Relaxed structures: CoHf

The outermost plane of Hf on both faces of a (110) film of CoHf was replaced by Be, Al or Sn. The film has 8 atoms in its cell. They relaxed, at the in-plane lattice that an earlier step gave it.

A (110) film of CoHf, about 9 Å thick, relaxed in PBEsol (VASP):
8
Lattice="3.1108 0 0 0 4.3993 0 0 0 19.585" pbc="T T F"
Hf 1.555 0 6.48
Co 0 2.2 6.763
Co 0 0 8.609
Hf 1.555 2.2 8.703
Hf 1.555 0 10.882
Co 0 2.2 10.976
Co 0 0 12.822
Hf 1.555 2.2 13.105

A (110) film of CoHf, about 9 Å thick, with Be for the outermost Hf, relaxed in PBEsol (VASP):
8
Lattice="3.1108 0 0 0 4.3993 0 0 0 19.6248" pbc="T T F"
Co 0 2.2 6.909
Be 1.555 0 7.071
Co 0 0 8.686
Hf 1.555 2.2 8.708
Hf 1.555 0 10.917
Co 0 2.2 10.939
Be 1.555 2.2 12.554
Co 0 0 12.715

A (110) film of CoHf, about 9 Å thick, with Al for the outermost Hf, spin-polarized, relaxed in PBEsol (VASP):
8
Lattice="3.1108 0 0 0 4.3993 0 0 0 19.6248" pbc="T T F"
Al 1.555 0 6.739
Co 0 2.2 6.77
Hf 1.555 2.2 8.681
Co 0 0 8.783
Co 0 2.2 10.842
Hf 1.555 0 10.944
Co 0 0 12.855
Al 1.555 2.2 12.886

A (110) film of CoHf, about 9 Å thick, with Sn for the outermost Hf, relaxed in PBEsol (VASP):
8
Lattice="3.1108 0 0 0 4.3993 0 0 0 19.6248" pbc="T T F"
Sn 1.555 0 6.484
Co 0 2.2 6.732
Hf 1.555 2.2 8.679
Co 0 0 8.798
Co 0 2.2 10.827
Hf 1.555 0 10.946
Co 0 0 12.893
Sn 1.555 2.2 13.141
